Mg2GaAlIn2O8 (Cm)

This crystal was built from Mg2GaAl3O8 (R3m; itself made from MgAl2O4 by substitution) by replacing 66.7% of the Al by In in an ordered pattern.

How was it computed?
VASP relaxed the cell in HSE06, with PBE PAW potentials (O, Mg, Al, Ga_d, In_d), a 520 eV cutoff, Gaussian smearing of 0.02 eV, 25% exact exchange screened at 0.2 1/Å, and energies, forces and stresses corrected to twice the k-points along each axis by r2SCAN's change. A copy was also relaxed with r2SCAN (VASP).

Computing times, on virtual CPUs of a shared AMD EPYC server
Method | k-points | One run
HSE06 (VASP) | 2×2×2 | 4.5 min on 6 CPUs
r2SCAN (VASP) | 6×6×6 | 3.3 min on 8 CPUs
LAK (VASP) | 6×6×6 | 5.5 min on 4 CPUs
RS-DDH (VASP) | 3×3×3 | 5.9 min on 16 CPUs
HSE06+BSE (VASP) | 5×5×5 | 28 min on 16 CPUs
One run is the wall time to compute the 14-atom cell from scratch, at fixed geometry with those k-points, plus any analysis of its bands, orbitals and charges, which differs between methods. One run of RS-DDH (VASP) leaves out the run for its permittivity. Semilocal runs correct the energies, forces and stresses of HSE06 (VASP) for a coarse k-mesh, and a single run's time leaves them out. The time of a method with +BSE in its name includes its semilocal bands and screening, but not the run whose gap it borrows.

Optical values are for the mean permittivity over polarisations, from direct transitions, broadened by 0.1 eV or more, and lack excitons, local fields and phonons. They have a k-mesh of their own (10×10×10), which can leave them a few per cent off. For HSE06 they come from its own bands, often on a coarser mesh. The onset of absorption is not the band gap. In tests on known crystals, it was typically 23% too low in PBEsol and 8% too low in r2SCAN, but 9% too high with the hybrid HSE06. The HSE06 k-mesh is coarse, which can put its gap about 0.1 eV off.

What does the calculation predict?
Property | Method and value
Band gap (eV) | HSE06 gives 3.55, r2SCAN gives 2.50
Formation energy (eV/atom) | HSE06 gives −2.275, r2SCAN gives −2.444
Volume per atom (Å³) | HSE06 gives 11.21, r2SCAN gives 11.24
Onset of strong absorption (10 per μm), in eV | HSE06 gives 5.39, r2SCAN gives 4.33

In HSE06 the gap is direct; the valence edge is mainly O p; the conduction edge is mainly O s, Ga s and In s. Excitons were added by the Bethe-Salpeter equation (HSE06+BSE, in VASP), on r2SCAN bands moved rigidly to the gap of HSE06. The equation's k-mesh and limited bands can put its refractive index 5% off, or 10% near the absorption edge. HSE06's gap is often 1 to 3 eV too narrow in a wide-gap crystal, and about 1 eV in a thin film, which puts the excitons too low by as much, and an index up to 15% too high. In HSE06+BSE, the mean refractive index at 589 nm is 1.96.

What is known of its stability?
At 0 K, the machine-learned potential MACE-MPA-0 finds no imaginary vibration at the zone centre. Its HSE06 energy of mixing from Mg2GaAl3O8 and Mg2GaIn3O8 in the R3m structure is +43 meV/atom.

Where are the atoms?
{"space_group": "Cm (No. 8)", "abc_angstrom": [10.361, 6.105, 6.03], "angles": [90, 124.61, 90], "sites": [["O", "4b", 0.0001, 0.2229, 0.2676], ["O", "2a", 0.7625, 0, 0.7735], ["O", "2a", 0.7729, 0, 0.2734], ["O", "2a", 0.2332, 0, 0.7274], ["O", "4b", 0.4966, 0.2652, 0.7337], ["O", "2a", 0.2414, 0, 0.2371], ["Mg", "2a", 0.6261, 0, 0.3853], ["Mg", "2a", 0.998, 0, 0.003], ["Al", "2a", 0.9961, 0, 0.4829], ["In", "4b", 0.2512, 0.253, 0.0007], ["Ga", "2a", 0.3741, 0, 0.6132]]}